Relaxed structures: HfZrGa2

In HfZrGa2, every Ga atom was replaced by B, Al or Si. Each began in the structure of HfZrGa2, and the atoms and the lattice relaxed within its symmetry.

HfZrGa2 (Amm2), relaxed in PBEsol (our DFT code):
{"group": "Amm2", "cell": {"a": 3.779, "b": 3.876, "c": 10.073}, "sites": [["Ga", "2a", 0, 0, 0.2747], ["Ga", "2b", 0.5, 0, 0.4376], ["Hf", "2a", 0, 0, 0.9997], ["Zr", "2b", 0.5, 0, 0.7128]]}

HfZrGa2 (Amm2), relaxed in LDA (GPAW):
{"group": "Amm2", "cell": {"a": 3.754, "b": 3.845, "c": 10.006}, "sites": [["Ga", "2a", 0, 0, 0.2736], ["Ga", "2b", 0.5, 0, 0.4386], ["Hf", "2a", 0, 0, 0.9995], ["Zr", "2b", 0.5, 0, 0.7131]]}

HfZrB2 (Amm2), relaxed in PBEsol (our DFT code):
{"group": "Amm2", "cell": {"a": 3.211, "b": 3.498, "c": 9.207}, "sites": [["B", "2a", 0, 0, 0.3036], ["B", "2b", 0.5, 0, 0.4108], ["Hf", "2a", 0, 0, 0.9975], ["Zr", "2b", 0.5, 0, 0.7128]]}

HfZrB2 (Amm2), relaxed in LDA (GPAW):
{"group": "Amm2", "cell": {"a": 3.179, "b": 3.468, "c": 9.15}, "sites": [["B", "2a", 0, 0, 0.3044], ["B", "2b", 0.5, 0, 0.4098], ["Hf", "2a", 0, 0, 0.9979], ["Zr", "2b", 0.5, 0, 0.7127]]}

HfZrAl2 (Amm2), relaxed in PBEsol (our DFT code):
{"group": "Amm2", "cell": {"a": 4.251, "b": 3.283, "c": 10.809}, "sites": [["Al", "2a", 0, 0, 0.7145], ["Al", "2b", 0.5, 0, 0.5728], ["Hf", "2a", 0, 0, 0.9821], ["Zr", "2b", 0.5, 0, 0.3058]]}

HfZrAl2 (Amm2), relaxed in LDA (GPAW):
{"group": "Amm2", "cell": {"a": 4.214, "b": 3.256, "c": 10.725}, "sites": [["Al", "2a", 0, 0, 0.7145], ["Al", "2b", 0.5, 0, 0.5727], ["Hf", "2a", 0, 0, 0.9819], ["Zr", "2b", 0.5, 0, 0.306]]}

HfZrSi2 (Amm2), relaxed in LDA (GPAW):
{"group": "Amm2", "cell": {"a": 3.698, "b": 3.682, "c": 9.755}, "sites": [["Hf", "2a", 0, 0, 0.9982], ["Si", "2a", 0, 0, 0.7231], ["Si", "2b", 0.5, 0, 0.5643], ["Zr", "2b", 0.5, 0, 0.2896]]}

HfZrSi2 (Amm2), held on the lattice of HfZrGa2, relaxed in r2SCAN (our DFT code):
{"group": "Amm2", "cell": {"a": 3.799, "b": 3.918, "c": 10.13}, "sites": [["Hf", "2a", 0, 0, 0.0005], ["Si", "2a", 0, 0, 0.2764], ["Si", "2b", 0.5, 0, 0.4364], ["Zr", "2b", 0.5, 0, 0.7115]]}

HfZrSi2 (Amm2), held on the lattice of HfZrGa2, relaxed in PBEsol (our DFT code):
{"group": "Amm2", "cell": {"a": 3.779, "b": 3.876, "c": 10.073}, "sites": [["Hf", "2a", 0, 0, 0.0006], ["Si", "2a", 0, 0, 0.2758], ["Si", "2b", 0.5, 0, 0.4368], ["Zr", "2b", 0.5, 0, 0.7115]]}

HfZrSi2 (Amm2), held on the lattice of HfZrGa2, relaxed in LDA (GPAW):
{"group": "Amm2", "cell": {"a": 3.754, "b": 3.845, "c": 10.006}, "sites": [["Hf", "2a", 0, 0, 0.0006], ["Si", "2a", 0, 0, 0.2756], ["Si", "2b", 0.5, 0, 0.4371], ["Zr", "2b", 0.5, 0, 0.7115]]}
